Relaxed structures: NbMoAl10

One point defect at a time was put into NbMoAl10: Mo-on-Al antisite (next to 9 Al and 3 Nb); Mo-on-Nb antisite; Al-on-Mo antisite. The perfect cell has 48 atoms. Its lattice was held, and the atoms relaxed.

A neutral Mo-on-Al antisite (next to 9 Al and 3 Nb) in NbMoAl10 (R-3), 48-atom cell, relaxed in PBE:
{"group": "R3", "cell": {"a": 9.998, "c": 26.493}, "sites": [["Al", "3a", 0, 0, 0.1676], ["Al", "3a", 0, 0, 0.6703], ["Al", "3a", 0, 0, 0.8304], ["Al", "9b", 0.001, 0.1756, 0.7512], ["Al", "9b", 0.0019, 0.5012, 0.1692], ["Al", "9b", 0.002, 0.1585, 0.4167], ["Al", "9b", 0.0039, 0.3355, 0.9153], ["Al", "9b", 0.0043, 0.6623, 0.4181], ["Al", "9b", 0.0055, 0.8365, 0.9156], ["Al", "9b", 0.1644, 0.6683, 0.9156], ["Al", "9b", 0.1656, 0.1622, 0.5833], ["Al", "9b", 0.167, 0.3345, 0.6637], ["Al", "9b", 0.1673, 0.4979, 0.7506], ["Al", "9b", 0.1674, 0.3348, 0.1638], ["Al", "9b", 0.1674, 0.8311, 0.0031], ["Mo", "3a", 0, 0, 0.3288], ["Mo", "3a", 0, 0, 0.5022], ["Mo", "9b", 0.1667, 0.3335, 0.8335], ["Nb", "3a", 0, 0, 0.9999], ["Nb", "9b", 0.0006, 0.5004, 0.0004]]}

A neutral Mo-on-Nb antisite in NbMoAl10 (R-3), 48-atom cell, relaxed in PBE:
{"group": "R-3", "cell": {"a": 9.998, "c": 26.493}, "sites": [["Al", "6c", 0, 0, 0.1696], ["Al", "6c", 0, 0, 0.3302], ["Al", "18f", 0.0002, 0.6728, 0.7509], ["Al", "18f", 0.0006, 0.5005, 0.8304], ["Al", "18f", 0.0019, 0.5014, 0.6696], ["Al", "18f", 0.0025, 0.1646, 0.4172], ["Al", "18f", 0.0029, 0.173, 0.7506], ["Al", "18f", 0.0057, 0.8386, 0.9164], ["Mo", "3a", 0, 0, 0], ["Mo", "3b", 0, 0, 0.5], ["Mo", "9d", 0, 0.5, 0.5], ["Nb", "9e", 0, 0.5, 0]]}

A neutral Al-on-Mo antisite in NbMoAl10 (R-3), 48-atom cell, relaxed in PBE:
{"group": "R-3", "cell": {"a": 9.998, "c": 26.493}, "sites": [["Al", "3a", 0, 0, 0], ["Al", "6c", 0, 0, 0.1663], ["Al", "6c", 0, 0, 0.3304], ["Al", "18f", 0, 0.6616, 0.5847], ["Al", "18f", 0.0011, 0.498, 0.1697], ["Al", "18f", 0.0048, 0.1687, 0.9174], ["Al", "18f", 0.0085, 0.1727, 0.2493], ["Al", "18f", 0.0116, 0.5059, 0.3308], ["Al", "18f", 0.014, 0.8428, 0.4167], ["Mo", "9e", 0, 0.5, 0], ["Nb", "3b", 0, 0, 0.5], ["Nb", "9d", 0, 0.5, 0.5]]}
